Relaxed structures: TiCo2Sn

In TiCo2Sn, every Sn atom was replaced by Be or Mn. Each began in the structure of TiCo2Sn, and the atoms and the lattice relaxed within its symmetry.

TiCo2Sn (Fm-3m), spin-polarized, relaxed in optB88-vdW (SIESTA):
{"group": "Fm-3m", "cell": {"a": 6.087}, "sites": [["Co", "8c", 0.25, 0.25, 0.25], ["Sn", "4a", 0, 0, 0], ["Ti", "4b", 0, 0, 0.5]]}

TiCo2Be (Fm-3m), relaxed in PBEsol (GPAW):
{"group": "Fm-3m", "cell": {"a": 5.531}, "sites": [["Be", "4a", 0, 0, 0], ["Co", "8c", 0.25, 0.25, 0.25], ["Ti", "4b", 0, 0, 0.5]]}

TiCo2Mn (Fm-3m), spin-polarized, relaxed in PBEsol (GPAW):
{"group": "Fm-3m", "cell": {"a": 5.762}, "sites": [["Co", "8c", 0.25, 0.25, 0.25], ["Mn", "4a", 0, 0, 0], ["Ti", "4b", 0, 0, 0.5]]}

TiCo2Mn (Fm-3m), spin-polarized, relaxed in optB88-vdW (SIESTA):
{"group": "Fm-3m", "cell": {"a": 5.827}, "sites": [["Co", "8c", 0.25, 0.25, 0.25], ["Mn", "4a", 0, 0, 0], ["Ti", "4b", 0, 0, 0.5]]}
